Relaxed structures: Cr2Mn3Al

Biaxial strain was applied to Cr2Mn3Al in the (100) plane. Positive strain is tensile. The atoms and the rest of the lattice relaxed, so that the only stress is the imposed one.

Cr2Mn3Al (P4/mmm), -0.75% biaxial strain in the (100) plane, relaxed in r2SCAN (VASP):
{"group": "Pmmm", "cell": {"a": 2.786, "b": 2.82, "c": 8.46}, "sites": [["Al", "1c", 0, 0, 0.5], ["Cr", "2q", 0, 0, 0.1688], ["Mn", "1f", 0.5, 0.5, 0], ["Mn", "2t", 0.5, 0.5, 0.3164]]}

Cr2Mn3Al (P4/mmm), -0.75% biaxial strain in the (100) plane, relaxed in PBEsol (VASP):
{"group": "Pmmm", "cell": {"a": 2.775, "b": 2.81, "c": 8.442}, "sites": [["Al", "1c", 0, 0, 0.5], ["Cr", "2q", 0, 0, 0.168], ["Mn", "1f", 0.5, 0.5, 0], ["Mn", "2t", 0.5, 0.5, 0.3165]]}

Cr2Mn3Al (P4/mmm), -0.75% biaxial strain in the (100) plane, relaxed in TM (VASP):
{"group": "Pmmm", "cell": {"a": 2.782, "b": 2.816, "c": 8.463}, "sites": [["Al", "1c", 0, 0, 0.5], ["Cr", "2q", 0, 0, 0.167], ["Mn", "1f", 0.5, 0.5, 0], ["Mn", "2t", 0.5, 0.5, 0.3135]]}

Cr2Mn3Al (P4/mmm), +0.75% biaxial strain in the (100) plane, relaxed in r2SCAN (VASP):
{"group": "Pmmm", "cell": {"a": 2.794, "b": 2.828, "c": 8.588}, "sites": [["Al", "1c", 0, 0, 0.5], ["Cr", "2q", 0, 0, 0.1684], ["Mn", "1f", 0.5, 0.5, 0], ["Mn", "2t", 0.5, 0.5, 0.3149]]}

Cr2Mn3Al (P4/mmm), +0.75% biaxial strain in the (100) plane, relaxed in PBEsol (VASP):
{"group": "Pmmm", "cell": {"a": 2.782, "b": 2.817, "c": 8.569}, "sites": [["Al", "1c", 0, 0, 0.5], ["Cr", "2q", 0, 0, 0.1676], ["Mn", "1f", 0.5, 0.5, 0], ["Mn", "2t", 0.5, 0.5, 0.315]]}

Cr2Mn3Al (P4/mmm), +0.75% biaxial strain in the (100) plane, relaxed in TM (VASP):
{"group": "Pmmm", "cell": {"a": 2.791, "b": 2.824, "c": 8.591}, "sites": [["Al", "1c", 0, 0, 0.5], ["Cr", "2q", 0, 0, 0.167], ["Mn", "1f", 0.5, 0.5, 0], ["Mn", "2t", 0.5, 0.5, 0.3132]]}

Cr2Mn3Al (P4/mmm), +1.5% biaxial strain in the (100) plane, relaxed in r2SCAN (VASP):
{"group": "Pmmm", "cell": {"a": 2.782, "b": 2.849, "c": 8.652}, "sites": [["Al", "1c", 0, 0, 0.5], ["Cr", "2q", 0, 0, 0.1682], ["Mn", "1f", 0.5, 0.5, 0], ["Mn", "2t", 0.5, 0.5, 0.3142]]}

Cr2Mn3Al (P4/mmm), +1.5% biaxial strain in the (100) plane, relaxed in PBEsol (VASP):
{"group": "Pmmm", "cell": {"a": 2.769, "b": 2.838, "c": 8.633}, "sites": [["Al", "1c", 0, 0, 0.5], ["Cr", "2q", 0, 0, 0.1673], ["Mn", "1f", 0.5, 0.5, 0], ["Mn", "2t", 0.5, 0.5, 0.3142]]}

Cr2Mn3Al (P4/mmm), +1.5% biaxial strain in the (100) plane, relaxed in TM (VASP):
{"group": "Pmmm", "cell": {"a": 2.778, "b": 2.845, "c": 8.655}, "sites": [["Al", "1c", 0, 0, 0.5], ["Cr", "2q", 0, 0, 0.167], ["Mn", "1f", 0.5, 0.5, 0], ["Mn", "2t", 0.5, 0.5, 0.3131]]}

Cr2Mn3Al (P4/mmm), +1.5% biaxial strain in the (100) plane, other dimensions held, relaxed in r2SCAN (VASP):
{"group": "Pmmm", "cell": {"a": 2.807, "b": 2.849, "c": 8.652}, "sites": [["Al", "1c", 0, 0, 0.5], ["Cr", "2q", 0, 0, 0.1682], ["Mn", "1f", 0.5, 0.5, 0], ["Mn", "2t", 0.5, 0.5, 0.314]]}

Cr2Mn3Al (P4/mmm), +1.5% biaxial strain in the (100) plane, other dimensions held, relaxed in PBEsol (VASP):
{"group": "Pmmm", "cell": {"a": 2.796, "b": 2.838, "c": 8.633}, "sites": [["Al", "1c", 0, 0, 0.5], ["Cr", "2q", 0, 0, 0.1673], ["Mn", "1f", 0.5, 0.5, 0], ["Mn", "2t", 0.5, 0.5, 0.314]]}

Cr2Mn3Al (P4/mmm), +1.5% biaxial strain in the (100) plane, other dimensions held, relaxed in TM (VASP):
{"group": "Pmmm", "cell": {"a": 2.803, "b": 2.845, "c": 8.655}, "sites": [["Al", "1c", 0, 0, 0.5], ["Cr", "2q", 0, 0, 0.1671], ["Mn", "1f", 0.5, 0.5, 0], ["Mn", "2t", 0.5, 0.5, 0.313]]}
